Relaxed structures: TaSn2S2Se4

In TaSn2S2Se4, every Ta atom was replaced by V, Nb, W or Re. Each began in the structure of TaSn2S2Se4, and the atoms and the lattice relaxed within its symmetry.

TaSn2S2Se4 (P3m1), relaxed in rVV10:
{"group": "P3m1", "cell": {"a": 3.743, "c": 18.27}, "sites": [["S", "1b", "1/3", "2/3", 0.4135], ["S", "1c", "2/3", "1/3", 0.9158], ["Se", "1b", "1/3", "2/3", 0.089], ["Se", "1b", "1/3", "2/3", 0.7556], ["Se", "1c", "2/3", "1/3", 0.2516], ["Se", "1c", "2/3", "1/3", 0.5732], ["Sn", "1a", 0, 0, 0.6645], ["Sn", "1a", 0, 0, 0.9979], ["Ta", "1a", 0, 0, 0.339]]}

VSn2S2Se4 (P3m1), spin-polarized, unstable to distortion according to a learned potential, relaxed in rVV10:
{"group": "P3m1", "cell": {"a": 3.76, "c": 17.65}, "sites": [["S", "1b", "1/3", "2/3", 0.4042], ["S", "1c", "2/3", "1/3", 0.9183], ["Se", "1b", "1/3", "2/3", 0.0972], ["Se", "1b", "1/3", "2/3", 0.7545], ["Se", "1c", "2/3", "1/3", 0.2559], ["Se", "1c", "2/3", "1/3", 0.5661], ["Sn", "1a", 0, 0, 0.0032], ["Sn", "1a", 0, 0, 0.6603], ["V", "1a", 0, 0, 0.3403]]}

VSn2S2Se4 (P3m1), spin-polarized, unstable to distortion according to a learned potential, relaxed in r2SCAN+rVV10:
{"group": "P3m1", "cell": {"a": 3.684, "c": 18.002}, "sites": [["S", "1b", "1/3", "2/3", 0.4043], ["S", "1c", "2/3", "1/3", 0.9212], ["Se", "1b", "1/3", "2/3", 0.0925], ["Se", "1b", "1/3", "2/3", 0.7501], ["Se", "1c", "2/3", "1/3", 0.2579], ["Se", "1c", "2/3", "1/3", 0.5699], ["Sn", "1a", 0, 0, 0.0027], ["Sn", "1a", 0, 0, 0.66], ["V", "1a", 0, 0, 0.3413]]}

NbSn2S2Se4 (P3m1), relaxed in rVV10:
{"group": "P3m1", "cell": {"a": 3.749, "c": 18.183}, "sites": [["Nb", "1a", 0, 0, 0.3391], ["S", "1b", "1/3", "2/3", 0.4144], ["S", "1c", "2/3", "1/3", 0.916], ["Se", "1b", "1/3", "2/3", 0.0898], ["Se", "1b", "1/3", "2/3", 0.7554], ["Se", "1c", "2/3", "1/3", 0.2506], ["Se", "1c", "2/3", "1/3", 0.5723], ["Sn", "1a", 0, 0, 0.6639], ["Sn", "1a", 0, 0, 0.9984]]}

NbSn2S2Se4 (P3m1), relaxed in r2SCAN+rVV10:
{"group": "P3m1", "cell": {"a": 3.676, "c": 18.381}, "sites": [["Nb", "1a", 0, 0, 0.339], ["S", "1b", "1/3", "2/3", 0.4136], ["S", "1c", "2/3", "1/3", 0.9194], ["Se", "1b", "1/3", "2/3", 0.0874], ["Se", "1b", "1/3", "2/3", 0.7513], ["Se", "1c", "2/3", "1/3", 0.2526], ["Se", "1c", "2/3", "1/3", 0.5746], ["Sn", "1a", 0, 0, 0.663], ["Sn", "1a", 0, 0, 0.9992]]}

WSn2S2Se4 (P3m1), unstable to distortion according to a learned potential, relaxed in rVV10:
{"group": "P3m1", "cell": {"a": 3.72, "c": 18.142}, "sites": [["S", "1b", "1/3", "2/3", 0.4116], ["S", "1c", "2/3", "1/3", 0.9164], ["Se", "1b", "1/3", "2/3", 0.0916], ["Se", "1b", "1/3", "2/3", 0.7543], ["Se", "1c", "2/3", "1/3", 0.2544], ["Se", "1c", "2/3", "1/3", 0.5698], ["Sn", "1a", 0, 0, 0.6621], ["Sn", "1a", 0, 0, 0.9994], ["W", "1a", 0, 0, 0.3403]]}

WSn2S2Se4 (P3m1), unstable to distortion according to a learned potential, relaxed in r2SCAN+rVV10:
{"group": "P3m1", "cell": {"a": 3.641, "c": 18.35}, "sites": [["S", "1b", "1/3", "2/3", 0.4111], ["S", "1c", "2/3", "1/3", 0.9195], ["Se", "1b", "1/3", "2/3", 0.0891], ["Se", "1b", "1/3", "2/3", 0.7501], ["Se", "1c", "2/3", "1/3", 0.2565], ["Se", "1c", "2/3", "1/3", 0.572], ["Sn", "1a", 0, 0, 0.0001], ["Sn", "1a", 0, 0, 0.6611], ["W", "1a", 0, 0, 0.3405]]}

ReSn2S2Se4 (P3m1), unstable to distortion according to a learned potential, relaxed in rVV10:
{"group": "P3m1", "cell": {"a": 3.776, "c": 17.678}, "sites": [["Re", "1a", 0, 0, 0.346], ["S", "1b", "1/3", "2/3", 0.4009], ["S", "1c", "2/3", "1/3", 0.9173], ["Se", "1b", "1/3", "2/3", 0.0951], ["Se", "1b", "1/3", "2/3", 0.7537], ["Se", "1c", "2/3", "1/3", 0.2587], ["Se", "1c", "2/3", "1/3", 0.5663], ["Sn", "1a", 0, 0, 0.0017], ["Sn", "1a", 0, 0, 0.6602]]}

ReSn2S2Se4 (P3m1), unstable to distortion according to a learned potential, relaxed in r2SCAN+rVV10:
{"group": "P3m1", "cell": {"a": 3.695, "c": 17.912}, "sites": [["Re", "1a", 0, 0, 0.3476], ["S", "1b", "1/3", "2/3", 0.401], ["S", "1c", "2/3", "1/3", 0.9204], ["Se", "1b", "1/3", "2/3", 0.092], ["Se", "1b", "1/3", "2/3", 0.7485], ["Se", "1c", "2/3", "1/3", 0.2623], ["Se", "1c", "2/3", "1/3", 0.5679], ["Sn", "1a", 0, 0, 0.002], ["Sn", "1a", 0, 0, 0.6583]]}

VSn2S2Se4 (P3m1), held on the lattice of TaSn2S2Se4, spin-polarized, relaxed in rVV10:
{"group": "P3m1", "cell": {"a": 3.743, "c": 18.269}, "sites": [["S", "1b", "1/3", "2/3", 0.4037], ["S", "1c", "2/3", "1/3", 0.9205], ["Se", "1b", "1/3", "2/3", 0.0942], ["Se", "1b", "1/3", "2/3", 0.7515], ["Se", "1c", "2/3", "1/3", 0.258], ["Se", "1c", "2/3", "1/3", 0.5682], ["Sn", "1a", 0, 0, 0.003], ["Sn", "1a", 0, 0, 0.6598], ["V", "1a", 0, 0, 0.3411]]}

VSn2S2Se4 (P3m1), held on the lattice of TaSn2S2Se4, spin-polarized, relaxed in r2SCAN+rVV10:
{"group": "P3m1", "cell": {"a": 3.67, "c": 18.453}, "sites": [["S", "1b", "1/3", "2/3", 0.4045], ["S", "1c", "2/3", "1/3", 0.9219], ["Se", "1b", "1/3", "2/3", 0.0897], ["Se", "1b", "1/3", "2/3", 0.7482], ["Se", "1c", "2/3", "1/3", 0.26], ["Se", "1c", "2/3", "1/3", 0.5716], ["Sn", "1a", 0, 0, 0.0018], ["Sn", "1a", 0, 0, 0.6599], ["V", "1a", 0, 0, 0.3425]]}
